TiMoSe4 (Imma)

This crystal was derived from TiSnSe4 (Imma; itself made from SnS2 by substitution) by replacing Sn by Mo.

Method
We optimised the atoms and lattice with plane-wave r2SCAN in VASP, keeping the symmetry. For comparison we relaxed it with PBEsol (GPAW), the machine-learned potential PET-MAD-S 1.6 and PBE+rVV10L (VASP).

Computing times, on virtual CPUs of a shared server
Method | k-points | One run
r2SCAN (VASP) | 6×6×6 | not given
r2SCAN (GPAW) | 6×6×6 | 4.9 min on 8 CPUs
PBEsol (GPAW) | 6×6×6 | 2.5 min on 8 CPUs
PBE+rVV10L (VASP) | 6×6×6 | not given
PET-MAD-S 1.6 | n/a | under 1 s on 1 CPU
One run is the wall time to compute the 12-atom cell from scratch, at fixed geometry with those k-points, plus any analysis of its bands, orbitals and charges, which differs between methods.

A machine-learned potential finds that this structure, once disturbed, distorts and gains at least 45 meV per atom. The density of states is a broadened average over interpolated bands, and can be 20% or more from the value at the Fermi level itself.

Structure
The crystal is orthorhombic (Imma). Its primitive cell in POSCAR format:
TiMoSe4
1.0
-3.4737 3.6688 5.0444
3.4737 -3.6688 5.0444
3.4737 3.6688 -5.0444
Ti Se Mo
2 8 2
Direct
0.5 0.5 0
0 0.5 0.5
0.2461 0.2402 0.4941
0.2489 0.7535 0.4955
0.758 0.7535 0.0045
0.2461 0.752 0.0059
0.7539 0.7598 0.5059
0.7511 0.2465 0.5045
0.242 0.2465 0.9955
0.7539 0.248 0.9941
0.5 0 0
0.5 0.5 0.5

Properties
Property | r2SCAN | PBEsol | PET-MAD-S 1.6 | PBE+rVV10L
Formation energy (eV/atom) | −0.819 | −0.736 | −0.831 | −0.708
Volume per atom (Å³) | 21.43 | 20.00 | 21.18 | 20.79
Bulk modulus (GPa) | n/a | n/a | 59 | n/a
Density of states within 0.4 eV of E_F (states/eV per atom) | 0.59 | 0.58 | n/a | 0.61
Highest phonon at Γ (cm⁻¹) | n/a | n/a | 307 | n/a

It has no band gap in r2SCAN, and the states at the Fermi level are mainly Mo d and Se p.

Stability
At 0 K, local-orbital PBE in the program CP2K finds it unstable, with imaginary vibration at the zone centre (down to 132i cm⁻¹).